Relaxed structures: Sn2GeSi5

In Sn2GeSi5, every Ge atom was replaced by C or Pb. Each began in the structure of Sn2GeSi5, and the atoms and the lattice relaxed within its symmetry.

Sn2PbSi5 (Pm), held on the lattice of Sn2GeSi5, relaxed in PBE (GPAW):
{"group": "Pm", "cell": {"a": 5.809, "b": 4.097, "c": 8.183, "beta": 90.08}, "sites": [["Pb", "1a", 0.5089, 0, 0.5039], ["Si", "1a", 0.2722, 0, 0.7722], ["Si", "1a", 0.5139, 0, 0.9951], ["Si", "1b", 0.7251, 0.5, 0.0078], ["Si", "1b", 0.7829, 0.5, 0.4919], ["Si", "1b", 0.9636, 0.5, 0.2386], ["Sn", "1a", 0.2223, 0, 0.2272], ["Sn", "1b", 0.0112, 0.5, 0.7633]]}
